Relaxed structures: Ir3AgCu2

Biaxial strain was applied to Ir3AgCu2 in the (10-10) plane. Positive strain is tensile. The atoms and the rest of the lattice relaxed, so that the only stress is the imposed one.

Ir3AgCu2 (P3m1), -0.5% biaxial strain in the (10-10) plane, relaxed in r2SCAN (VASP):
{"group": "Cm", "cell": {"a": 4.701, "b": 2.691, "c": 13.175, "beta": 90.21}, "sites": [["Ag", "2a", 0.4996, 0.5, 0.9972], ["Cu", "2a", 0.0009, 0, 0.5071], ["Cu", "2a", 0.3329, 0, 0.6549], ["Ir", "2a", 0.1661, 0.5, 0.8138], ["Ir", "2a", 0.1674, 0.5, 0.3459], ["Ir", "2a", 0.3331, 0, 0.181]]}

Ir3AgCu2 (P3m1), -0.5% biaxial strain in the (10-10) plane, relaxed in PBEsol (VASP):
{"group": "Cm", "cell": {"a": 4.677, "b": 2.676, "c": 13.068, "beta": 90.22}, "sites": [["Ag", "2a", 0.4996, 0.5, 0.9973], ["Cu", "2a", 0.0007, 0, 0.507], ["Cu", "2a", 0.3331, 0, 0.6557], ["Ir", "2a", 0.1663, 0.5, 0.8151], ["Ir", "2a", 0.1673, 0.5, 0.3452], ["Ir", "2a", 0.333, 0, 0.1798]]}

Ir3AgCu2 (P3m1), +0.5% biaxial strain in the (10-10) plane, relaxed in r2SCAN (VASP):
{"group": "Cm", "cell": {"a": 4.666, "b": 2.718, "c": 13.308, "beta": 90.21}, "sites": [["Ag", "2a", 0.0004, 0, 0.0025], ["Cu", "2a", 0.3339, 0, 0.345], ["Cu", "2a", 0.499, 0.5, 0.4934], ["Ir", "2a", 0.1658, 0.5, 0.6545], ["Ir", "2a", 0.1674, 0.5, 0.1864], ["Ir", "2a", 0.3335, 0, 0.8183]]}

Ir3AgCu2 (P3m1), +0.5% biaxial strain in the (10-10) plane, relaxed in PBEsol (VASP):
{"group": "Cm", "cell": {"a": 4.642, "b": 2.703, "c": 13.199, "beta": 90.21}, "sites": [["Ag", "2a", 0.4996, 0.5, 0.9976], ["Cu", "2a", 0.0007, 0, 0.5064], ["Cu", "2a", 0.1665, 0.5, 0.6558], ["Ir", "2a", 0.1663, 0.5, 0.1804], ["Ir", "2a", 0.333, 0, 0.8151], ["Ir", "2a", 0.334, 0, 0.3447]]}

Ir3AgCu2 (P3m1), +1% biaxial strain in the (10-10) plane, relaxed in r2SCAN (VASP):
{"group": "Cm", "cell": {"a": 4.65, "b": 2.731, "c": 13.374, "beta": 90.4}, "sites": [["Ag", "2a", 0.4992, 0.5, 0.9977], ["Cu", "2a", 0.0018, 0, 0.5064], ["Cu", "2a", 0.1656, 0.5, 0.6551], ["Ir", "2a", 0.1663, 0.5, 0.1821], ["Ir", "2a", 0.3321, 0, 0.8135], ["Ir", "2a", 0.335, 0, 0.3453]]}

Ir3AgCu2 (P3m1), +1% biaxial strain in the (10-10) plane, relaxed in PBEsol (VASP):
{"group": "Cm", "cell": {"a": 4.626, "b": 2.717, "c": 13.265, "beta": 90.42}, "sites": [["Ag", "2a", 0.0008, 0, 0.0023], ["Cu", "2a", 0.3338, 0, 0.3441], ["Cu", "2a", 0.4987, 0.5, 0.4939], ["Ir", "2a", 0.1654, 0.5, 0.6555], ["Ir", "2a", 0.1673, 0.5, 0.1849], ["Ir", "2a", 0.334, 0, 0.8193]]}

Ir3AgCu2 (P3m1), +1% biaxial strain in the (10-10) plane, other dimensions held, relaxed in r2SCAN (VASP):
{"group": "Cm", "cell": {"a": 4.684, "b": 2.731, "c": 13.374, "beta": 90.0}, "sites": [["Ag", "2a", 0.0001, 0, 0.9977], ["Cu", "2a", 0.0005, 0, 0.5063], ["Cu", "2a", 0.1648, 0.5, 0.6551], ["Ir", "2a", 0.1686, 0.5, 0.1822], ["Ir", "2a", 0.3312, 0, 0.8135], ["Ir", "2a", 0.3348, 0, 0.3452]]}

Ir3AgCu2 (P3m1), +1% biaxial strain in the (10-10) plane, other dimensions held, relaxed in PBEsol (VASP):
{"group": "Cm", "cell": {"a": 4.659, "b": 2.717, "c": 13.265, "beta": 90.0}, "sites": [["Ag", "2a", 0.0001, 0, 0.0022], ["Cu", "2a", 0.3339, 0, 0.344], ["Cu", "2a", 0.4998, 0.5, 0.494], ["Ir", "2a", 0.1661, 0.5, 0.6557], ["Ir", "2a", 0.1678, 0.5, 0.185], ["Ir", "2a", 0.3322, 0, 0.8192]]}
